Relaxed structures: Y3PS2

Films of Y3PS2 were cut with (10-10) or (11-20) faces. Each has the bulk's composition, and bare surfaces. Indices refer to the conventional cell of the ordered crystal (P-3m1). On the cubic axes of the simpler crystal in which P and S aren't told apart, (10-10) is of the type {211} and (11-20) is of the type {110}. The in-plane lattice was held at the bulk's, and all atoms relaxed.

Y3PS2 (P-3m1), relaxed in PBEsol (GPAW):
{"group": "P-3m1", "cell": {"a": 3.895, "c": 9.528}, "sites": [["P", "1b", 0, 0, 0.5], ["S", "2d", "1/3", "2/3", 0.8357], ["Y", "1a", 0, 0, 0], ["Y", "2d", "1/3", "2/3", 0.3359]]}

The (10-10) surface of Y3PS2 (P-3m1), 13.5 Å film, relaxed in r2SCAN (VASP):
24
Lattice="3.9457 0 0 0 9.6596 0 0 0 25.3801" pbc="T T F"
S 0 8.167 6.519
Y 0 3.133 6.597
P 1.973 4.75 7.466
Y 1.973 9.572 7.471
Y 0 6.37 8.574
S 0 1.551 8.761
S 1.973 8.079 9.819
Y 1.973 3.256 9.863
P 0 4.853 10.953
Y 0 9.656 10.983
S 1.973 1.588 12.136
Y 1.973 6.375 12.127
S 0 8.072 13.244
Y 0 3.284 13.253
Y 1.973 0.003 14.397
P 1.973 4.807 14.428
Y 0 6.404 15.517
S 0 1.58 15.561
S 1.973 8.108 16.619
Y 1.973 3.29 16.807
Y 0 0.088 17.909
P 0 4.909 17.914
Y 1.973 6.526 18.783
S 1.973 1.492 18.862

The (10-10) surface of Y3PS2 (P-3m1), 13.5 Å film, relaxed in PBEsol (GPAW):
24
Lattice="3.895 0 0 0 9.5285 0 0 0 25.3801" pbc="T T F"
S 0 8.053 6.57
Y 0 3.1 6.682
P 1.948 4.699 7.513
Y 1.948 9.415 7.586
Y 0 6.296 8.642
S 0 1.535 8.791
Y 1.948 3.192 9.891
S 1.948 7.949 9.859
Y 0 0 10.993
P 0 4.783 10.974
S 1.948 1.566 12.142
Y 1.948 6.302 12.136
Y 0 3.226 13.244
S 0 7.962 13.238
Y 1.948 0 14.387
P 1.948 4.746 14.406
S 0 1.579 15.522
Y 0 6.336 15.489
S 1.948 7.994 16.589
Y 1.948 3.233 16.738
Y 0 0.113 17.795
P 0 4.83 17.868
Y 1.948 6.429 18.698
S 1.948 1.475 18.81

The (11-20) surface of Y3PS2 (P-3m1), 7.8 Å film, relaxed in r2SCAN (VASP):
24
Lattice="9.6596 0 0 0 6.8342 0 0 0 18.8481" pbc="T T F"
P 4.83 3.417 6.327
S 1.545 1.135 6.435
S 8.115 5.699 6.435
Y 6.455 1.19 6.683
Y 0 3.417 6.685
Y 3.205 5.644 6.683
Y 0 0 8.411
P 4.83 0 8.434
Y 3.254 2.284 8.351
Y 6.405 4.55 8.351
S 8.061 2.279 8.503
S 1.598 4.555 8.503
S 1.598 1.138 10.345
S 8.061 5.696 10.345
Y 0 3.417 10.437
P 4.83 3.417 10.414
Y 6.405 1.133 10.497
Y 3.254 5.701 10.497
Y 0 0 12.164
Y 3.205 2.227 12.165
Y 6.455 4.607 12.165
S 8.115 2.282 12.413
S 1.545 4.552 12.413
P 4.83 0 12.521

The (11-20) surface of Y3PS2 (P-3m1), 7.8 Å film, relaxed in PBEsol (GPAW):
24
Lattice="9.5285 0 0 0 6.7464 0 0 0 18.8481" pbc="T T F"
P 4.764 3.373 6.349
S 1.523 1.124 6.454
S 8.006 5.623 6.454
Y 6.366 1.155 6.716
Y 0 3.373 6.747
Y 3.163 5.591 6.716
Y 0 0 8.425
Y 3.198 2.258 8.37
Y 6.331 4.488 8.37
P 4.764 0 8.464
S 7.942 2.241 8.514
S 1.586 4.505 8.514
S 1.586 1.132 10.334
S 7.942 5.614 10.334
Y 0 3.373 10.423
P 4.764 3.373 10.384
Y 6.331 1.115 10.479
Y 3.198 5.632 10.479
Y 0 0 12.101
Y 3.163 2.218 12.132
Y 6.366 4.528 12.132
S 8.006 2.249 12.394
S 1.523 4.497 12.394
P 4.764 0 12.499
